Relaxed structures: PbWS2Se2

In PbWS2Se2, every Pb atom was replaced by Mn, Co, Cu or Ge. Each began in the structure of PbWS2Se2, and the atoms and the lattice relaxed within its symmetry.

PbWS2Se2 (P-3m1), unstable to distortion according to a learned potential, relaxed in LDA (GPAW):
{"group": "P-3m1", "cell": {"a": 3.536, "c": 11.464}, "sites": [["Pb", "1a", 0, 0, 0], ["S", "2d", "1/3", "2/3", 0.143], ["Se", "2d", "1/3", "2/3", 0.6345], ["W", "1b", 0, 0, 0.5]]}

MnWS2Se2 (P-3m1), spin-polarized, unstable to distortion according to a learned potential, relaxed in rev-vdW-DF2 (VASP):
{"group": "P-3m1", "cell": {"a": 3.312, "c": 11.84}, "sites": [["Mn", "1a", 0, 0, 0], ["S", "2d", "1/3", "2/3", 0.1114], ["Se", "2d", "1/3", "2/3", 0.6438], ["W", "1b", 0, 0, 0.5]]}

CoWS2Se2 (P-3m1), unstable to distortion according to a learned potential, relaxed in rev-vdW-DF2 (VASP):
{"group": "P-3m1", "cell": {"a": 3.327, "c": 10.887}, "sites": [["Co", "1a", 0, 0, 0], ["S", "2d", "1/3", "2/3", 0.1059], ["Se", "2d", "1/3", "2/3", 0.6557], ["W", "1b", 0, 0, 0.5]]}

CuWS2Se2 (P-3m1), unstable to distortion according to a learned potential, relaxed in rev-vdW-DF2 (VASP):
{"group": "P-3m1", "cell": {"a": 3.363, "c": 11.078}, "sites": [["Cu", "1a", 0, 0, 0], ["S", "2d", "1/3", "2/3", 0.1166], ["Se", "2d", "1/3", "2/3", 0.652], ["W", "1b", 0, 0, 0.5]]}

GeWS2Se2 (P-3m1), unstable to distortion according to a learned potential, relaxed in rev-vdW-DF2 (VASP):
{"group": "P-3m1", "cell": {"a": 3.391, "c": 12.052}, "sites": [["Ge", "1a", 0, 0, 0], ["S", "2d", "1/3", "2/3", 0.1173], ["Se", "2d", "1/3", "2/3", 0.638], ["W", "1b", 0, 0, 0.5]]}

GeWS2Se2 (P-3m1), unstable to distortion according to a learned potential, relaxed in LDA (GPAW):
{"group": "P-3m1", "cell": {"a": 3.336, "c": 11.717}, "sites": [["Ge", "1a", 0, 0, 0], ["S", "2d", "1/3", "2/3", 0.1196], ["Se", "2d", "1/3", "2/3", 0.6403], ["W", "1b", 0, 0, 0.5]]}
